Relaxed structures: HfZrNbN3

Biaxial strain was applied to HfZrNbN3 in the (100) plane. Positive strain is tensile. Indices refer to the conventional cell of the ordered crystal (Imm2). The atoms and the rest of the lattice relaxed, so that the only stress is the imposed one.

HfZrNbN3 (Imm2), +0.75% biaxial strain in the (100) plane, relaxed in PBE (Quantum ESPRESSO):
{"group": "Imm2", "cell": {"a": 3.178, "b": 4.537, "c": 9.723}, "sites": [["Hf", "2a", 0, 0, 0.9978], ["N", "2b", 0, 0.5, 0.0002], ["N", "2b", 0, 0.5, 0.3404], ["N", "2b", 0, 0.5, 0.6594], ["Nb", "2a", 0, 0, 0.3283], ["Zr", "2a", 0, 0, 0.6738]]}

HfZrNbN3 (Imm2), +1.5% biaxial strain in the (100) plane, relaxed in PBE (Quantum ESPRESSO):
{"group": "Imm2", "cell": {"a": 3.162, "b": 4.571, "c": 9.795}, "sites": [["Hf", "2a", 0, 0, 0.9976], ["N", "2b", 0, 0.5, 0.0001], ["N", "2b", 0, 0.5, 0.3405], ["N", "2b", 0, 0.5, 0.6594], ["Nb", "2a", 0, 0, 0.3284], ["Zr", "2a", 0, 0, 0.6739]]}

HfZrNbN3 (Imm2), +2.25% biaxial strain in the (100) plane, relaxed in PBE (Quantum ESPRESSO):
{"group": "Imm2", "cell": {"a": 3.146, "b": 4.605, "c": 9.867}, "sites": [["Hf", "2a", 0, 0, 0.9976], ["N", "2b", 0, 0.5, 0], ["N", "2b", 0, 0.5, 0.3407], ["N", "2b", 0, 0.5, 0.6593], ["Nb", "2a", 0, 0, 0.3283], ["Zr", "2a", 0, 0, 0.6741]]}

HfZrNbN3 (Imm2), +2.25% biaxial strain in the (100) plane, other dimensions held, relaxed in PBE (Quantum ESPRESSO):
{"group": "Imm2", "cell": {"a": 3.195, "b": 4.605, "c": 9.867}, "sites": [["Hf", "2a", 0, 0, 0.9976], ["N", "2b", 0, 0.5, 0.0003], ["N", "2b", 0, 0.5, 0.3409], ["N", "2b", 0, 0.5, 0.6589], ["Nb", "2a", 0, 0, 0.328], ["Zr", "2a", 0, 0, 0.6743]]}
